Computed properties of Fe4P (Pm-3m)

Fe4P was built from Fe4N (Pm-3m) by replacing N by P.

VASP relaxed the cell in PBEsol, with PBE PAW potentials (P, Fe), a 520 eV cutoff, Gaussian smearing of 0.1 eV. That geometry also served for LAK (VASP) and LDA (Quantum ESPRESSO). A copy was also relaxed with the machine-learned potential MACE-MPA-0.

Computing times, on virtual CPUs of a shared server
Method | k-points | One run
PBEsol (VASP) | 10×10×10 | not given
LDA (Quantum ESPRESSO) | 10×10×10 | 1.9 min on 2 CPUs
LAK (VASP) | 10×10×10 | not given
MACE-MPA-0 | n/a | under 1 s on 1 CPU
One run is the wall time to compute the 5-atom cell from scratch, at fixed geometry with those k-points, plus any analysis of its bands, orbitals and charges, which differs between methods.

A machine-learned potential finds that this structure, once disturbed, distorts and gains at least 528 meV per atom. The density of states is a broadened average over interpolated bands, and can be 20% or more from the value at the Fermi level itself. The formation energy's elemental references include orthorhombic P. Bulk Fe4P was computed with parallel spins. At its relaxed geometry under PBEsol, the lower of two antiparallel starts ends about 75 meV per magnetic atom higher, and no other order was tried.

The crystal is cubic, Pm-3m (No. 221), with a = 4.083 Å. Its sites are P 1b (1/2, 1/2, 1/2); Fe 3c (0, 1/2, 1/2), 1a (0, 0, 0).

Property | Method and value
Formation energy (eV/atom) | PBEsol gives 0.465, MACE-MPA-0 gives 0.396
Spin moment per atom (μB) | PBEsol gives 1.85, LAK gives 2.17, LDA gives 1.77
Volume per atom (Å³) | PBEsol gives 13.61, MACE-MPA-0 gives 13.65
Bulk modulus (GPa) | MACE-MPA-0 gives 148
Density of states at E_F (states/eV per atom) | PBEsol gives 1.14, LAK gives 0.53, LDA gives 1.31

It has no band gap in PBEsol, and the states at the Fermi level are mainly Fe d.

At 0 K, MACE-MPA-0 finds it unstable, with imaginary vibration at the zone centre (down to 154i cm⁻¹). In PBEsol it is unstable against its elements.